Relaxed structures: Ga7AlN6P2

One point defect at a time was put into Ga7AlN6P2: P vacancy (next to 4 Ga); Al interstitial. The perfect cell has 48 atoms. Its lattice was held, and the atoms relaxed.

A neutral P vacancy (next to 4 Ga) in Ga7AlN6P2 (P3m1), 48-atom cell, relaxed in r2SCAN:
{"group": "P31m", "cell": {"a": 5.76, "c": 22.08}, "sites": [["Al", "1a", 0, 0, 0.7575], ["Al", "2b", "1/3", "2/3", 0.7617], ["Ga", "1a", 0, 0, 0.0157], ["Ga", "1a", 0, 0, 0.2534], ["Ga", "1a", 0, 0, 0.4848], ["Ga", "2b", "1/3", "2/3", 0.0243], ["Ga", "2b", "1/3", "2/3", 0.2535], ["Ga", "2b", "1/3", "2/3", 0.4844], ["Ga", "3c", 0, 0.2694, 0.8722], ["Ga", "3c", 0, 0.3325, 0.1379], ["Ga", "3c", 0, 0.3332, 0.369], ["Ga", "3c", 0, 0.3361, 0.5999], ["N", "1a", 0, 0, 0.1651], ["N", "1a", 0, 0, 0.3966], ["N", "2b", "1/3", "2/3", 0.1652], ["N", "2b", "1/3", "2/3", 0.3963], ["N", "3c", 0, 0.3308, 0.7806], ["N", "3c", 0, 0.3331, 0.2808], ["N", "3c", 0, 0.334, 0.5117], ["N", "3c", 0, 0.3372, 0.0495], ["P", "1a", 0, 0, 0.6494], ["P", "2b", "1/3", "2/3", 0.6519], ["P", "2b", "1/3", "2/3", 0.9152]]}

A neutral P vacancy (next to 4 Ga) in Ga7AlN6P2 (P3m1), 48-atom cell, relaxed in PBEsol:
{"group": "P31m", "cell": {"a": 5.744, "c": 22.139}, "sites": [["Al", "1a", 0, 0, 0.7581], ["Al", "2b", "1/3", "2/3", 0.7631], ["Ga", "1a", 0, 0, 0.0148], ["Ga", "1a", 0, 0, 0.2531], ["Ga", "1a", 0, 0, 0.4845], ["Ga", "2b", "1/3", "2/3", 0.0243], ["Ga", "2b", "1/3", "2/3", 0.2531], ["Ga", "2b", "1/3", "2/3", 0.4841], ["Ga", "3c", 0, 0.2676, 0.8727], ["Ga", "3c", 0, 0.3324, 0.1376], ["Ga", "3c", 0, 0.3331, 0.3686], ["Ga", "3c", 0, 0.3368, 0.5994], ["N", "1a", 0, 0, 0.165], ["N", "1a", 0, 0, 0.3964], ["N", "2b", "1/3", "2/3", 0.165], ["N", "2b", "1/3", "2/3", 0.3961], ["N", "3c", 0, 0.3308, 0.781], ["N", "3c", 0, 0.3332, 0.2806], ["N", "3c", 0, 0.3341, 0.5116], ["N", "3c", 0, 0.3367, 0.0492], ["P", "1a", 0, 0, 0.6499], ["P", "2b", "1/3", "2/3", 0.6528], ["P", "2b", "1/3", "2/3", 0.9156]]}

A neutral Al interstitial in Ga7AlN6P2 (P3m1), 48-atom cell, relaxed in r2SCAN:
49
Lattice="-4.9885 -2.8801 0 0 5.7602 0 0 0 -22.0803" pbc="T T T"
P -4.889 -0.814 -20.558
P -3.357 1.897 -20.529
Ga -1.564 1.258 -19.429
Ga -3.626 -2.08 -19.28
Ga -4.686 0.852 -19.061
P -1.666 4.784 -19.083
N -1.437 1.86 -17.497
N -4.043 0.489 -17.265
N -3.962 3.339 -17.316
Al -2.246 0.307 -17.104
Al -2.161 3.441 -17.099
Al -4.84 -1.006 -16.579
Al -4.428 1.94 -16.229
P -1.561 4.782 -15.427
P -4.927 -0.981 -14.127
P -3.282 1.902 -14.085
Ga -1.601 0.59 -13.105
Ga -2.984 3.986 -13.077
Ga -0.221 3.964 -13.036
N -4.945 0.927 -11.104
N -1.614 0.929 -11.15
N -3.277 3.815 -11.129
Ga -4.943 -0.996 -10.612
Ga -3.273 1.893 -10.621
Ga -1.621 4.776 -10.551
N -4.941 -0.989 -8.667
N -3.274 1.894 -8.673
N -1.615 4.777 -8.629
Ga -4.931 0.93 -8.126
Ga -1.614 0.944 -8.12
Ga -3.285 3.809 -8.123
N -4.934 0.936 -6.186
N -1.613 0.943 -6.184
N -3.28 3.815 -6.185
Ga -1.613 4.78 -5.666
Ga -4.938 -0.983 -5.644
Ga -3.274 1.898 -5.645
N -4.937 -0.98 -3.702
N -3.272 1.902 -3.706
N -1.613 4.785 -3.731
Ga -1.613 0.926 -3.172
Ga -4.952 0.953 -3.189
Ga -3.257 3.829 -3.18
N -4.936 0.947 -1.258
N -1.611 0.951 -1.226
N -3.273 3.822 -1.24
Ga -4.929 -0.97 -0.789
Ga -3.283 1.905 -0.767
Ga -1.605 4.779 -0.523

A neutral Al interstitial in Ga7AlN6P2 (P3m1), 48-atom cell, relaxed in PBEsol:
49
Lattice="-4.9748 -2.8722 0 0 5.7444 0 0 0 -22.1385" pbc="T T T"
P -4.893 -0.77 -20.626
P -3.396 1.899 -20.596
Ga -1.587 1.275 -19.498
Ga -3.672 -2.071 -19.321
P -1.696 -0.967 -19.16
Ga -4.696 0.862 -19.081
N -1.442 1.864 -17.569
N -3.981 3.326 -17.369
N -4.05 0.494 -17.302
Al -2.248 0.308 -17.155
Al -2.172 3.44 -17.15
Al -4.846 -1 -16.614
Al -4.446 1.94 -16.255
P -1.602 4.77 -15.437
P -4.912 -0.974 -14.173
P -3.253 1.901 -14.142
Ga -1.584 0.583 -13.135
Ga -2.967 3.979 -13.119
Ga -0.205 3.966 -13.074
N -1.599 0.927 -11.182
N -3.256 3.807 -11.167
N -4.92 0.926 -11.14
Ga -3.253 1.889 -10.652
Ga -4.917 -0.991 -10.644
Ga -1.605 4.763 -10.579
N -4.916 -0.987 -8.695
N -3.255 1.888 -8.7
N -1.6 4.762 -8.653
Ga -4.906 0.925 -8.146
Ga -1.599 0.941 -8.142
Ga -3.266 3.797 -8.143
N -4.909 0.928 -6.202
N -1.598 0.937 -6.202
N -3.261 3.8 -6.202
Ga -4.915 -0.985 -5.654
Ga -3.254 1.889 -5.655
Ga -1.599 4.763 -5.68
N -4.914 -0.986 -3.707
N -3.252 1.89 -3.711
N -1.599 4.766 -3.742
Ga -4.93 0.944 -3.194
Ga -1.599 0.913 -3.172
Ga -3.236 3.813 -3.181
N -4.918 0.937 -1.262
N -1.597 0.929 -1.219
N -3.246 3.805 -1.235
Ga -4.905 -0.978 -0.79
Ga -3.264 1.888 -0.769
Ga -1.587 4.752 -0.503
